Relaxed structures: CoNbGe2

One point defect at a time was put into CoNbGe2: Ge-on-Co antisite; Nb vacancy; Ge interstitial. The perfect cell has 32 atoms. Its lattice was held, and the atoms relaxed.

CoNbGe2 (P4/nmm), relaxed in PBEsol:
{"group": "P4/nmm", "origin": 2, "cell": {"a": 3.676, "c": 8.544}, "sites": [["Co", "2a", 0.25, 0.75, 0], ["Ge", "2b", 0.25, 0.75, 0.5], ["Ge", "2c", 0.25, 0.25, 0.8317], ["Nb", "2c", 0.25, 0.25, 0.2587]]}

A neutral Ge-on-Co antisite in CoNbGe2 (P4/nmm), 32-atom cell, spin-polarized, relaxed in r2SCAN:
{"group": "I-4m2", "cell": {"a": 7.369, "c": 17.311}, "sites": [["Co", "2b", 0, 0, 0.5], ["Co", "4f", 0, 0.5, 0.0028], ["Co", "8g", 0.2367, 0.2367, 0], ["Ge", "2a", 0, 0, 0], ["Ge", "2c", 0, 0.5, 0.25], ["Ge", "2d", 0, 0.5, 0.75], ["Ge", "4e", 0, 0, 0.2506], ["Ge", "8h", 0.2493, 0.2507, 0.75], ["Ge", "8i", 0, 0.2535, 0.579], ["Ge", "8i", 0, 0.2626, 0.0941], ["Nb", "8i", 0, 0.2425, 0.3683], ["Nb", "8i", 0, 0.2488, 0.8673]]}

A neutral Ge-on-Co antisite in CoNbGe2 (P4/nmm), 32-atom cell, spin-polarized, relaxed in PBEsol:
{"group": "I-4m2", "cell": {"a": 7.352, "c": 17.087}, "sites": [["Co", "2b", 0, 0, 0.5], ["Co", "4f", 0, 0.5, 0.0014], ["Co", "8g", 0.2416, 0.2416, 0], ["Ge", "2a", 0, 0, 0], ["Ge", "2c", 0, 0.5, 0.25], ["Ge", "2d", 0, 0.5, 0.75], ["Ge", "4e", 0, 0, 0.2511], ["Ge", "8h", 0.2495, 0.2505, 0.75], ["Ge", "8i", 0, 0.2536, 0.5811], ["Ge", "8i", 0, 0.2641, 0.0938], ["Nb", "8i", 0, 0.2423, 0.3699], ["Nb", "8i", 0, 0.2463, 0.8679]]}

A neutral Nb vacancy in CoNbGe2 (P4/nmm), 32-atom cell, relaxed in r2SCAN:
{"group": "I4mm", "cell": {"a": 7.369, "c": 17.311}, "sites": [["Co", "8d", 0, 0.2494, 0.5019], ["Co", "8d", 0, 0.2553, 0.9999], ["Ge", "2a", 0, 0, 0.4184], ["Ge", "2a", 0, 0, 0.9204], ["Ge", "4b", 0, 0.5, 0.4169], ["Ge", "8c", 0.2426, 0.2426, 0.0839], ["Ge", "8d", 0, 0.2485, 0.2471], ["Ge", "8d", 0, 0.2499, 0.7504], ["Nb", "2a", 0, 0, 0.6267], ["Nb", "4b", 0, 0.5, 0.1298], ["Nb", "8c", 0.2489, 0.2489, 0.3697]]}

A neutral Nb vacancy in CoNbGe2 (P4/nmm), 32-atom cell, relaxed in PBEsol:
{"group": "I4mm", "cell": {"a": 7.352, "c": 17.087}, "sites": [["Co", "8d", 0, 0.2493, 0.5023], ["Co", "8d", 0, 0.2556, 0.9995], ["Ge", "2a", 0, 0, 0.4169], ["Ge", "2a", 0, 0, 0.9185], ["Ge", "4b", 0, 0.5, 0.4149], ["Ge", "8c", 0.2412, 0.2412, 0.0862], ["Ge", "8d", 0, 0.2481, 0.2467], ["Ge", "8d", 0, 0.25, 0.7502], ["Nb", "2a", 0, 0, 0.625], ["Nb", "4b", 0, 0.5, 0.1286], ["Nb", "8c", 0.2488, 0.2488, 0.371]]}

A neutral Ge interstitial in CoNbGe2 (P4/nmm), 32-atom cell, relaxed in r2SCAN:
{"group": "I4mm", "cell": {"a": 7.369, "c": 17.311}, "sites": [["Co", "8d", 0, 0.2472, 0.9963], ["Co", "8d", 0, 0.2833, 0.502], ["Ge", "2a", 0, 0, 0.34], ["Ge", "2a", 0, 0, 0.4732], ["Ge", "2a", 0, 0, 0.915], ["Ge", "4b", 0, 0.5, 0.4082], ["Ge", "8c", 0.2471, 0.2471, 0.0812], ["Ge", "8d", 0, 0.2474, 0.7489], ["Ge", "8d", 0, 0.2602, 0.2404], ["Nb", "2a", 0, 0, 0.127], ["Nb", "2a", 0, 0, 0.6342], ["Nb", "4b", 0, 0.5, 0.1276], ["Nb", "8c", 0.2487, 0.2487, 0.3655]]}

A neutral Ge interstitial in CoNbGe2 (P4/nmm), 32-atom cell, relaxed in PBEsol:
{"group": "I4mm", "cell": {"a": 7.352, "c": 17.087}, "sites": [["Co", "8d", 0, 0.2462, 0.9961], ["Co", "8d", 0, 0.2865, 0.5011], ["Ge", "2a", 0, 0, 0.3412], ["Ge", "2a", 0, 0, 0.4763], ["Ge", "2a", 0, 0, 0.9125], ["Ge", "4b", 0, 0.5, 0.4051], ["Ge", "8c", 0.248, 0.248, 0.0824], ["Ge", "8d", 0, 0.2476, 0.7493], ["Ge", "8d", 0, 0.2599, 0.2402], ["Nb", "2a", 0, 0, 0.1252], ["Nb", "2a", 0, 0, 0.6345], ["Nb", "4b", 0, 0.5, 0.1268], ["Nb", "8c", 0.2483, 0.2483, 0.3671]]}
